Relaxed structures: Mg2Zn3Ga4

Films of Mg2Zn3Ga4 with (110) faces were cut to different thicknesses. Each has the bulk's composition, and bare surfaces. Indices refer to the conventional cell of the ordered crystal (Fmmm). The in-plane lattice was held at the bulk's, and all atoms relaxed.

Mg2Zn3Ga4 (Fmmm), relaxed in PBEsol:
{"group": "Fmmm", "cell": {"a": 5.092, "b": 8.677, "c": 13.875}, "sites": [["Ga", "16m", 0, 0.1599, 0.1748], ["Mg", "8i", 0, 0, 0.3821], ["Zn", "4a", 0, 0, 0], ["Zn", "8e", 0.25, 0.25, 0]]}

The (110) surface of Mg2Zn3Ga4 (Fmmm), 4.4 Å film, relaxed in r2SCAN (doubtful: the cells may differ in a second way, such as a distortion that only some of them made, so their differences needn't come from the stated change):
18
Lattice="13.8584 0 0 0 5.0319 0 0 0 16.6001" pbc="T T F"
Mg 1.589 1.798 6.736
Mg 12.27 1.798 6.736
Zn 0 4.364 6.744
Ga 4.432 2.222 6.928
Ga 9.426 2.222 6.928
Zn 6.929 3.347 7.281
Zn 6.929 0.882 7.403
Ga 2.172 4.246 8.239
Ga 11.686 4.246 8.239
Ga 4.757 4.652 8.361
Ga 9.102 4.652 8.361
Zn 0 2.984 9.197
Zn 0 0.52 9.319
Ga 2.497 1.645 9.672
Ga 11.362 1.645 9.672
Mg 5.341 2.068 9.864
Mg 8.518 2.068 9.864
Zn 6.929 4.534 9.857

The (110) surface of Mg2Zn3Ga4 (Fmmm), 4.4 Å film, relaxed in PBEsol (doubtful: the cells may differ in a second way, such as a distortion that only some of them made, so their differences needn't come from the stated change):
18
Lattice="13.8752 0 0 0 5.0303 0 0 0 16.6001" pbc="T T F"
Mg 1.549 1.595 6.719
Mg 12.326 1.595 6.719
Zn 0 4.112 6.696
Ga 4.394 2.323 7.011
Ga 9.482 2.323 7.011
Zn 6.938 1.05 7.431
Zn 6.938 3.508 7.406
Ga 2.232 4.044 8.165
Ga 11.643 4.044 8.165
Ga 4.706 4.852 8.435
Ga 9.17 4.852 8.435
Zn 0 0.358 9.195
Zn 0 2.816 9.169
Ga 2.544 1.543 9.589
Ga 11.331 1.543 9.589
Mg 5.388 2.27 9.881
Mg 8.487 2.27 9.881
Zn 6.938 4.784 9.904

The (110) surface of Mg2Zn3Ga4 (Fmmm), 6.6 Å film, relaxed in r2SCAN (doubtful: the cells may differ in a second way, such as a distortion that only some of them made, so their differences needn't come from the stated change):
27
Lattice="13.8584 0 0 0 5.0319 0 0 0 18.7959" pbc="T T F"
Ga 4.398 2.483 6.632
Ga 9.461 2.483 6.632
Zn 0 3.779 7.026
Zn 6.929 1.301 7.105
Zn 6.929 3.738 7.145
Mg 1.643 1.166 7.221
Mg 12.215 1.166 7.221
Ga 4.595 0.052 7.893
Ga 9.263 0.052 7.893
Ga 2.403 3.62 8.184
Ga 11.455 3.62 8.184
Zn 0 0.062 9.398
Zn 6.929 0.062 9.398
Zn 0 2.578 9.398
Mg 5.298 2.578 9.398
Mg 8.56 2.578 9.398
Ga 2.403 1.536 10.612
Ga 11.455 1.536 10.612
Ga 4.595 0.072 10.902
Ga 9.263 0.072 10.902
Mg 1.643 3.99 11.575
Mg 12.215 3.99 11.575
Zn 6.929 1.418 11.651
Zn 6.929 3.855 11.691
Zn 0 1.377 11.77
Ga 4.398 2.673 12.164
Ga 9.461 2.673 12.164

The (110) surface of Mg2Zn3Ga4 (Fmmm), 6.6 Å film, relaxed in PBEsol (doubtful: the cells may differ in a second way, such as a distortion that only some of them made, so their differences needn't come from the stated change):
27
Lattice="13.8752 0 0 0 5.0303 0 0 0 18.7959" pbc="T T F"
Ga 4.312 2.617 6.66
Ga 9.563 2.617 6.66
Zn 0 3.825 7.04
Zn 6.938 1.365 7.102
Zn 6.938 3.81 7.069
Mg 1.619 1.31 7.174
Mg 12.256 1.31 7.174
Ga 4.585 0.126 7.893
Ga 9.29 0.126 7.893
Ga 2.416 3.765 8.593
Ga 11.459 3.765 8.593
Zn 0 0.062 9.398
Zn 6.938 0.062 9.398
Zn 0 2.577 9.398
Mg 5.323 2.577 9.398
Mg 8.553 2.577 9.398
Ga 2.416 1.389 10.203
Ga 11.459 1.389 10.203
Ga 4.585 5.029 10.903
Ga 9.29 5.029 10.903
Mg 1.619 3.844 11.622
Mg 12.256 3.844 11.622
Zn 6.938 1.344 11.726
Zn 6.938 3.789 11.694
Zn 0 1.329 11.756
Ga 4.312 2.537 12.136
Ga 9.563 2.537 12.136
